Cr8Sn (I4/mmm)

Cr8Sn was modelled from Fe8Sn (I4/mmm) by replacing Fe by Cr.

PBEsol: plane-wave DFT (VASP), gave the structure
PET-OMat-S: machine-learned potential, relaxed for itself
r2SCAN: meta-GGA DFT (VASP), at the PBEsol geometry

Computing times, on virtual CPUs of a shared Intel Xeon server
Method | k-points | One run
PBEsol (VASP) | 9×9×9 | 2.8 min on 4 CPUs
r2SCAN (VASP) | 9×9×9 | 5 min on 2 CPUs
PET-OMat-S | n/a | under 1 s on 1 CPU
One run is the wall time to compute the 9-atom cell from scratch, at fixed geometry with those k-points, plus any analysis of its bands, orbitals and charges, which differs between methods.

A machine-learned potential finds that this structure, once disturbed, distorts and gains at least 219 meV per atom. The properties listed below are for a state with no moment on Cr. The density of states is a broadened average over interpolated bands, and can be 20% or more from the value at the Fermi level itself.

Tetragonal, I4/mmm (No. 139), with a = 7.309 Å, c = 4.149 Å
Cr 8h (0.329, 0.329, 0), 8i (0, 0.348, 0)
Sn 2a (0, 0, 0)

Property | Method and value
Formation energy (eV/atom) | PBEsol gives 0.371, PET-OMat-S gives 0.361
Volume per atom (Å³) | PBEsol gives 12.31, PET-OMat-S gives 12.77
Density of states at E_F (states/eV per atom) | PBEsol gives 1.33, r2SCAN gives 1.15

It has no band gap in PBEsol, and the states at the Fermi level are mainly Cr d.

At 0 K, PET-OMat-S finds it unstable, with imaginary vibration at the zone centre (down to 90i cm⁻¹). In PBEsol it is unstable against its elements.